Relaxed structures: WN

The crystal structure of WN was changed from wurtzite to P63/mmc, WC type or zinc blende. The composition was held, and the atoms and the lattice relaxed within each structure's symmetry.

WN (P63mc), relaxed in vdW-DF-cx (VASP):
{"group": "P6_3mc", "cell": {"a": 2.885, "c": 6.463}, "sites": [["N", "2b", "1/3", "2/3", 0.3472], ["W", "2b", "1/3", "2/3", 0.0378]]}

WN (P63mc), relaxed in r2SCAN+rVV10 (VASP):
{"group": "P6_3mc", "cell": {"a": 2.887, "c": 6.441}, "sites": [["N", "2b", "1/3", "2/3", 0.3474], ["W", "2b", "1/3", "2/3", 0.0376]]}

WN (P63mc), relaxed in PBE (CP2K):
{"group": "P6_3mc", "cell": {"a": 2.909, "c": 6.42}, "sites": [["N", "2b", "1/3", "2/3", 0.348], ["W", "2b", "1/3", "2/3", 0.037]]}

WN (P63/mmc), relaxed in vdW-DF-cx (VASP):
{"group": "P6_3/mmc", "cell": {"a": 2.881, "c": 5.641}, "sites": [["N", "2a", 0, 0, 0], ["W", "2c", "1/3", "2/3", 0.25]]}

WN (P63/mmc), relaxed in PBE (CP2K):
{"group": "P6_3/mmc", "cell": {"a": 2.889, "c": 5.651}, "sites": [["N", "2a", 0, 0, 0], ["W", "2c", "1/3", "2/3", 0.25]]}

WN (P-6m2), relaxed in PBE (CP2K):
{"group": "P-6m2", "cell": {"a": 2.857, "c": 2.897}, "sites": [["N", "1a", 0, 0, 0], ["W", "1d", "1/3", "2/3", 0.5]]}

WN (F-43m), unstable to distortion according to a learned potential, relaxed in vdW-DF-cx (VASP):
{"group": "F-43m", "cell": {"a": 4.641}, "sites": [["N", "4d", 0.25, 0.25, 0.75], ["W", "4a", 0, 0, 0]]}

WN (F-43m), unstable to distortion according to a learned potential, relaxed in PBE (CP2K):
{"group": "F-43m", "cell": {"a": 4.647}, "sites": [["N", "4d", 0.25, 0.25, 0.75], ["W", "4a", 0, 0, 0]]}
